Ru2IrNi (P-6m2)

Ru2IrNi was built from Ru2PtNi (P-6m2; itself made from Ru by substitution) by replacing Pt by Ir.

Method
We optimised the atoms and lattice with plane-wave PBEsol in VASP, keeping the symmetry. For comparison we relaxed it with the machine-learned potential PET-OMat-S.

Computing times, on virtual CPUs of a shared server
Method | k-points | One run
PBEsol (VASP) | 15×15×4 | 56 s on 1 CPU
r2SCAN+rVV10 (VASP) | 15×15×4 | 2.9 min on 4 CPUs
PET-OMat-S | n/a | under 1 s on 1 CPU
One run is the wall time to compute the 4-atom cell from scratch, at fixed geometry with those k-points, plus any analysis of its bands, orbitals and charges, which differs between methods.

The properties listed below are for a state with no moment on Ni. The plasma energy is the unscreened one, from the bands' slopes on the Fermi surface, which was sampled on a fine grid of its own, and not on the k-mesh. It is not the plasmon's energy, which is shifted by transitions between bands. Among metals that have been measured, Drude fits to optical data mostly come within 10% of such values for simple and noble metals. They are up to about 40% lower for transition metals and their compounds, and lower still for strongly correlated ones. The mean over directions is a root mean square. Spin-orbit coupling can matter with Ir: in tests on metals with 5d elements, it lowered the plasma energy by 5% typically and 17% at most. The product ρλ of resistivity and mean free path follows from the Fermi surface alone, which was sampled on a fine grid of its own, and not on the k-mesh. It assumes one mean free path λ for all electrons, and gives neither ρ nor λ by itself. The smaller it is, the less resistivity a thin film's or wire's surfaces add. As a guide to real films it is rough: among metals that have been measured, fits to resistivity against thickness match it for some, and are larger for most, at times tenfold. The mean over directions is a harmonic one. Spin-orbit coupling can matter with Ir: in tests on W and Pt, it raised ρλ by 10 to 25%.

Properties
Formation energy (eV/atom): PBEsol gives 0.076, PET-OMat-S gives 0.081
Volume per atom (Å³): PBEsol gives 12.93, PET-OMat-S gives 13.38
Drude plasma energy (mean over directions), in eV: PBEsol gives 6.46
Resistivity times mean free path, ρλ (mean over directions), in 10⁻¹⁶ Ω m²: PBEsol gives 5.71

It has no band gap in PBEsol, and the states at the Fermi level are mainly Ru d and Ni d. Local-orbital vdW-DF2 in the program SIESTA disagrees on the volume per atom, giving 14.51 Å³.

Stability
At 0 K, PBEsol finds no imaginary vibration at the zone centre. In PBEsol it is unstable against its elements.

Structure
The crystal is hexagonal (P-6m2). Its primitive cell in fractional coordinates:
a, b, c = 2.675, 2.675, 8.347 Å; α, β, γ = 90°, 90°, 120°
Ni 0.6667 0.3333 0
Ru 0.3333 0.6667 0.7579
Ru 0.3333 0.6667 0.2421
Ir 0.6667 0.3333 0.5